Relaxed structures: PtCoO2

The amount of Cu in PtCoO2 was varied, by putting it in place of one Co atom in cells of 28 and 16 atoms. In each cell the atoms and the lattice relaxed.

Cu substituting for Co in PtCoO2 (R-3m), 14.3% Cu, spin-polarized, relaxed in PBEsol (VASP):
{"group": "R-3", "cell": {"a": 7.452, "c": 17.803}, "sites": [["Co", "18f", 0.0464, 0.81, 0.6666], ["Cu", "3a", 0, 0, 0], ["O", "6c", 0, 0, 0.388], ["O", "18f", 0.047, 0.8095, 0.279], ["O", "18f", 0.0492, 0.8009, 0.0558], ["Pt", "3b", 0, 0, 0.5], ["Pt", "18f", 0.0471, 0.8056, 0.1669]]}

Cu substituting for Co in PtCoO2 (R-3m), 25% Cu, spin-polarized, relaxed in PBEsol (VASP):
{"group": "R-3m", "cell": {"a": 5.651, "c": 17.828}, "sites": [["Co", "9e", 0, 0.5, 0], ["Cu", "3a", 0, 0, 0], ["O", "6c", 0, 0, 0.3879], ["O", "18h", 0.0138, 0.5069, 0.3892], ["Pt", "3b", 0, 0, 0.5], ["Pt", "9d", 0, 0.5, 0.5]]}
